Relaxed structures: TaNb7

One point defect at a time was put into TaNb7: Nb vacancy (site 1 of 3); Ta vacancy; N interstitial. The perfect cell has 32 atoms. Its lattice was held, and the atoms relaxed.

TaNb7 (I4/mmm), relaxed in r2SCAN+rVV10+SOC:
{"group": "I4/mmm", "cell": {"a": 4.655, "c": 13.197}, "sites": [["Nb", "2b", 0, 0, 0.5], ["Nb", "4e", 0, 0, 0.2482], ["Nb", "8g", 0, 0.5, 0.1253], ["Ta", "2a", 0, 0, 0]]}

A neutral Nb vacancy (site 1 of 3) in TaNb7 (I4/mmm), 32-atom cell, relaxed in r2SCAN:
{"group": "I4/mmm", "cell": {"a": 6.6, "c": 26.475}, "sites": [["Nb", "2b", 0, 0, 0.5], ["Nb", "4d", 0, 0.5, 0.25], ["Nb", "4e", 0, 0, 0.1273], ["Nb", "4e", 0, 0, 0.3738], ["Nb", "8g", 0, 0.5, 0.1222], ["Nb", "16m", 0.2478, 0.2478, 0.0611], ["Nb", "16m", 0.2495, 0.2495, 0.3135], ["Ta", "4c", 0, 0.5, 0], ["Ta", "4e", 0, 0, 0.2514]]}

A neutral Nb vacancy (site 1 of 3) in TaNb7 (I4/mmm), 32-atom cell, relaxed in PBEsol:
{"group": "I4/mmm", "cell": {"a": 6.544, "c": 26.2}, "sites": [["Nb", "2b", 0, 0, 0.5], ["Nb", "4d", 0, 0.5, 0.25], ["Nb", "4e", 0, 0, 0.1266], ["Nb", "4e", 0, 0, 0.374], ["Nb", "8g", 0, 0.5, 0.1227], ["Nb", "16m", 0.2483, 0.2483, 0.0612], ["Nb", "16m", 0.2496, 0.2496, 0.3135], ["Ta", "4c", 0, 0.5, 0], ["Ta", "4e", 0, 0, 0.2511]]}

A neutral Nb vacancy (site 1 of 3) in TaNb7 (I4/mmm), 32-atom cell, relaxed in r2SCAN+rVV10+SOC:
{"group": "I4/mmm", "cell": {"a": 6.583, "c": 26.393}, "sites": [["Nb", "2b", 0, 0, 0.5], ["Nb", "4d", 0, 0.5, 0.25], ["Nb", "4e", 0, 0, 0.1272], ["Nb", "4e", 0, 0, 0.3738], ["Nb", "8g", 0, 0.5, 0.1222], ["Nb", "16m", 0.2473, 0.2473, 0.061], ["Nb", "16m", 0.2495, 0.2495, 0.3135], ["Ta", "4c", 0, 0.5, 0], ["Ta", "4e", 0, 0, 0.2513]]}

A neutral Ta vacancy in TaNb7 (I4/mmm), 32-atom cell, relaxed in r2SCAN:
{"group": "I4/mmm", "cell": {"a": 6.6, "c": 26.475}, "sites": [["Nb", "4c", 0, 0.5, 0], ["Nb", "4e", 0, 0, 0.126], ["Nb", "4e", 0, 0, 0.2513], ["Nb", "4e", 0, 0, 0.3752], ["Nb", "8g", 0, 0.5, 0.1237], ["Nb", "16m", 0.2478, 0.2478, 0.061], ["Nb", "16m", 0.249, 0.249, 0.3136], ["Ta", "2b", 0, 0, 0.5], ["Ta", "4d", 0, 0.5, 0.25]]}

A neutral Ta vacancy in TaNb7 (I4/mmm), 32-atom cell, relaxed in PBEsol:
{"group": "I4/mmm", "cell": {"a": 6.544, "c": 26.2}, "sites": [["Nb", "4c", 0, 0.5, 0], ["Nb", "4e", 0, 0, 0.1258], ["Nb", "4e", 0, 0, 0.2509], ["Nb", "4e", 0, 0, 0.375], ["Nb", "8g", 0, 0.5, 0.1238], ["Nb", "16m", 0.2479, 0.2479, 0.0611], ["Nb", "16m", 0.2492, 0.2492, 0.3136], ["Ta", "2b", 0, 0, 0.5], ["Ta", "4d", 0, 0.5, 0.25]]}

A neutral Ta vacancy in TaNb7 (I4/mmm), 32-atom cell, relaxed in r2SCAN+rVV10+SOC:
{"group": "I4/mmm", "cell": {"a": 6.583, "c": 26.393}, "sites": [["Nb", "4c", 0, 0.5, 0], ["Nb", "4e", 0, 0, 0.126], ["Nb", "4e", 0, 0, 0.2513], ["Nb", "4e", 0, 0, 0.3753], ["Nb", "8g", 0, 0.5, 0.1238], ["Nb", "16m", 0.2474, 0.2474, 0.061], ["Nb", "16m", 0.249, 0.249, 0.3137], ["Ta", "2b", 0, 0, 0.5], ["Ta", "4d", 0, 0.5, 0.25]]}

A neutral N interstitial in TaNb7 (I4/mmm), 32-atom cell, relaxed in r2SCAN:
{"group": "I4mm", "cell": {"a": 6.6, "c": 26.475}, "sites": [["N", "2a", 0, 0, 0.6836], ["Nb", "2a", 0, 0, 0.1204], ["Nb", "2a", 0, 0, 0.2465], ["Nb", "2a", 0, 0, 0.3718], ["Nb", "2a", 0, 0, 0.6075], ["Nb", "2a", 0, 0, 0.7597], ["Nb", "2a", 0, 0, 0.8756], ["Nb", "4b", 0, 0.5, 0.1212], ["Nb", "4b", 0, 0.5, 0.3708], ["Nb", "4b", 0, 0.5, 0.496], ["Nb", "8c", 0.2418, 0.2418, 0.6837], ["Nb", "8c", 0.2448, 0.2448, 0.3106], ["Nb", "8c", 0.2451, 0.2451, 0.057], ["Nb", "8c", 0.2499, 0.2499, 0.9336], ["Ta", "2a", 0, 0, 0.493], ["Ta", "2a", 0, 0, 0.996], ["Ta", "4b", 0, 0.5, 0.2469]]}

A neutral N interstitial in TaNb7 (I4/mmm), 32-atom cell, relaxed in PBEsol:
{"group": "I4mm", "cell": {"a": 6.544, "c": 26.2}, "sites": [["N", "2a", 0, 0, 0.6836], ["Nb", "2a", 0, 0, 0.1205], ["Nb", "2a", 0, 0, 0.2465], ["Nb", "2a", 0, 0, 0.3717], ["Nb", "2a", 0, 0, 0.6074], ["Nb", "2a", 0, 0, 0.7599], ["Nb", "2a", 0, 0, 0.8754], ["Nb", "4b", 0, 0.5, 0.121], ["Nb", "4b", 0, 0.5, 0.3711], ["Nb", "4b", 0, 0.5, 0.496], ["Nb", "8c", 0.2421, 0.2421, 0.6837], ["Nb", "8c", 0.2448, 0.2448, 0.3106], ["Nb", "8c", 0.2451, 0.2451, 0.057], ["Nb", "8c", 0.2499, 0.2499, 0.9336], ["Ta", "2a", 0, 0, 0.493], ["Ta", "2a", 0, 0, 0.9959], ["Ta", "4b", 0, 0.5, 0.2469]]}

A neutral N interstitial in TaNb7 (I4/mmm), 32-atom cell, relaxed in r2SCAN+rVV10+SOC:
{"group": "I4mm", "cell": {"a": 6.583, "c": 26.393}, "sites": [["N", "2a", 0, 0, 0.6836], ["Nb", "2a", 0, 0, 0.1204], ["Nb", "2a", 0, 0, 0.2465], ["Nb", "2a", 0, 0, 0.3718], ["Nb", "2a", 0, 0, 0.6074], ["Nb", "2a", 0, 0, 0.7598], ["Nb", "2a", 0, 0, 0.8755], ["Nb", "4b", 0, 0.5, 0.1212], ["Nb", "4b", 0, 0.5, 0.3708], ["Nb", "4b", 0, 0.5, 0.496], ["Nb", "8c", 0.2419, 0.2419, 0.6837], ["Nb", "8c", 0.2448, 0.2448, 0.3106], ["Nb", "8c", 0.2451, 0.2451, 0.057], ["Nb", "8c", 0.2499, 0.2499, 0.9336], ["Ta", "2a", 0, 0, 0.493], ["Ta", "2a", 0, 0, 0.9959], ["Ta", "4b", 0, 0.5, 0.247]]}
